Computed properties of PtPdTe2Se2 (P3m1)

The starting structure is that of PdTeSe (P3m1), with 1/2 of the Pd replaced by Pt in one ordered arrangement.

We optimised the atoms and lattice with plane-wave PBEsol in VASP, keeping the symmetry. For comparison we relaxed it with the machine-learned potential PET-MAD-S 1.6.

Computing times, on virtual CPUs of a shared server
Method | k-points | One run
PBEsol (VASP) | 10×10×2 | 3.8 min on 2 CPUs
PET-MAD-S 1.6 | n/a | under 1 s on 1 CPU
One run is the wall time to compute the 12-atom cell from scratch, at fixed geometry with those k-points, plus any analysis of its bands, orbitals and charges, which differs between methods.

The density of states is a broadened average over interpolated bands, and can be 20% or more from the value at the Fermi level itself. The k-mesh alone can make changes of about 3% in the density of states, so its trend here is hardly resolved.

data_PtPdTe2Se2
_symmetry_space_group_name_H-M 'P3m1'
_symmetry_Int_Tables_number 156
_cell_length_a 3.909
_cell_length_b 3.909
_cell_length_c 19.623
_cell_angle_alpha 90
_cell_angle_beta 90
_cell_angle_gamma 120
loop_
_atom_site_label
_atom_site_fract_x
_atom_site_fract_y
_atom_site_fract_z
Se1 0.6667 0.3333 0.0681
Se2 0.6667 0.3333 0.3147
Se3 0.6667 0.3333 0.5631
Se4 0.6667 0.3333 0.8161
Pd1 0.3333 0.6667 0.0046
Pd2 0.3333 0.6667 0.2527
Te1 0 0 0.1812
Te2 0 0 0.4296
Te3 0 0 0.6825
Te4 0 0 0.9343
Pt1 0.3333 0.6667 0.5005
Pt2 0.3333 0.6667 0.7525

Property | PBEsol | PET-MAD-S 1.6
Formation energy (eV/atom) | −0.380 | −0.392
Volume per atom (Å³) | 21.64 | 23.34
Bulk modulus (GPa) | n/a | 41
Density of states within 0.4 eV of E_F (states/eV per atom) | 0.38 | n/a

It has no band gap in PBEsol.

At 0 K, PET-MAD-S 1.6 finds no imaginary vibration in a supercell of 48 atoms.